Relaxed structures: NiO

The amount of Al in NiO was varied, by putting it in place of one Ni atom in cells of 32, 16 and 8 atoms. In each cell the atoms and the lattice relaxed.

NiO (Fm-3m), spin-polarized, not the ground state, relaxed in PBEsol (Quantum ESPRESSO):
{"group": "Fm-3m", "cell": {"a": 4.097}, "sites": [["Ni", "4a", 0, 0, 0], ["O", "4b", 0, 0, 0.5]]}

Al substituting for Ni in NiO (Fm-3m), 6.25% Al, spin-polarized, not the ground state, relaxed in PBEsol (Quantum ESPRESSO) (doubtful: the cells may be in different spin or electronic states, so their differences needn't come from the stated change):
{"group": "Im-3m", "cell": {"a": 8.227}, "sites": [["Al", "2a", 0, 0, 0], ["Ni", "6b", 0, 0, 0.5], ["Ni", "24h", 0, 0.2512, 0.2512], ["O", "8c", 0.25, 0.25, 0.25], ["O", "12d", 0, 0.25, 0.5], ["O", "12e", 0, 0, 0.2335]]}

Al substituting for Ni in NiO (Fm-3m), 12.5% Al, spin-polarized, not the ground state, relaxed in PBEsol (Quantum ESPRESSO):
{"group": "Fm-3m", "cell": {"a": 8.214}, "sites": [["Al", "4a", 0, 0, 0], ["Ni", "4b", 0, 0, 0.5], ["Ni", "24d", 0, 0.25, 0.25], ["O", "8c", 0.25, 0.25, 0.25], ["O", "24e", 0, 0, 0.2347]]}

Al substituting for Ni in NiO (Fm-3m), 25% Al, spin-polarized, not the ground state, relaxed in PBEsol (Quantum ESPRESSO):
{"group": "Pm-3m", "cell": {"a": 4.108}, "sites": [["Al", "1b", 0.5, 0.5, 0.5], ["Ni", "3d", 0, 0, 0.5], ["O", "1a", 0, 0, 0], ["O", "3c", 0, 0.5, 0.5]]}
